Relaxed structures: MgAg3

The outermost plane of Ag on both faces of a (111) film of MgAg3 was replaced by Li or Cd. The film has 16 atoms in its cell. They relaxed, at the in-plane lattice that an earlier step gave it.

A (111) film of MgAg3, about 9 Å thick, relaxed in PBEsol (VASP):
16
Lattice="5.7689 0 0 -2.8844 4.996 0 0 0 20.0654" pbc="T T F"
Mg 0 3.331 6.417
Ag 1.447 0.835 6.544
Ag 4.322 0.835 6.544
Ag 2.884 3.325 6.544
Mg 2.884 1.665 8.841
Ag 0 1.671 8.865
Ag -1.437 4.161 8.865
Ag 1.437 4.161 8.865
Mg 0 0 11.224
Ag -1.437 2.501 11.201
Ag 1.437 2.501 11.201
Ag 0 4.99 11.201
Ag 1.438 0.83 13.522
Ag 4.331 0.83 13.522
Ag 2.884 3.336 13.522
Mg 0 3.331 13.649

A (111) film of MgAg3, about 9 Å thick, with Li for the outermost Ag, relaxed in PBEsol (VASP):
16
Lattice="5.7689 0 0 -2.8844 4.996 0 0 0 20.2334" pbc="T T F"
Li 1.421 0.82 6.642
Li 4.348 0.82 6.642
Mg 0 3.331 6.589
Li 2.884 3.356 6.642
Ag 0 1.668 8.854
Ag -1.44 4.162 8.854
Ag 1.44 4.162 8.854
Mg 2.884 1.665 9.09
Mg 0 0 11.144
Ag -1.44 2.5 11.38
Ag 1.44 2.5 11.38
Ag 0 4.993 11.38
Li 1.464 0.845 13.592
Li 4.305 0.845 13.592
Mg 0 3.331 13.645
Li 2.884 3.306 13.592

A (111) film of MgAg3, about 9 Å thick, with Cd for the outermost Ag, relaxed in PBEsol (VASP):
16
Lattice="5.7689 0 0 -2.8844 4.996 0 0 0 20.2334" pbc="T T F"
Cd 1.432 0.827 6.366
Cd 4.337 0.827 6.366
Cd 2.884 3.343 6.366
Mg 0 3.331 6.564
Ag 0 1.668 8.937
Ag -1.44 4.162 8.937
Ag 1.44 4.162 8.937
Mg 2.884 1.665 8.984
Mg 0 0 11.249
Ag -1.44 2.499 11.297
Ag 1.44 2.499 11.297
Ag 0 4.994 11.297
Mg 0 3.331 13.669
Cd 1.453 0.839 13.867
Cd 4.316 0.839 13.867
Cd 2.884 3.318 13.867
